Relaxed structures: Au2PbP2

One point defect at a time was put into Au2PbP2: Au vacancy (2-fold site); Au-on-Pb antisite. The perfect cell has 30 atoms. Its lattice was held, and the atoms relaxed.

A neutral Au vacancy (2-fold site) in Au2PbP2 (Cmcm), 30-atom cell, relaxed in PBEsol (VASP):
{"group": "C2/m", "cell": {"a": 11.373, "b": 9.733, "c": 11.19, "beta": 90.0}, "sites": [["Au", "2a", 0, 0, 0], ["Au", "4g", 0, 0.3324, 0], ["Au", "4h", 0, 0.341, 0.5], ["Au", "4i", 0.2158, 0, 0.2574], ["Au", "8j", 0.2225, 0.3363, 0.2506], ["P", "4i", 0.1849, 0, 0.4656], ["P", "4i", 0.2002, 0, 0.0476], ["P", "8j", 0.2014, 0.3344, 0.0429], ["P", "8j", 0.2029, 0.3371, 0.4587], ["Pb", "4i", 0.031, 0.5, 0.7495], ["Pb", "8j", 0.023, 0.1689, 0.7493]]}
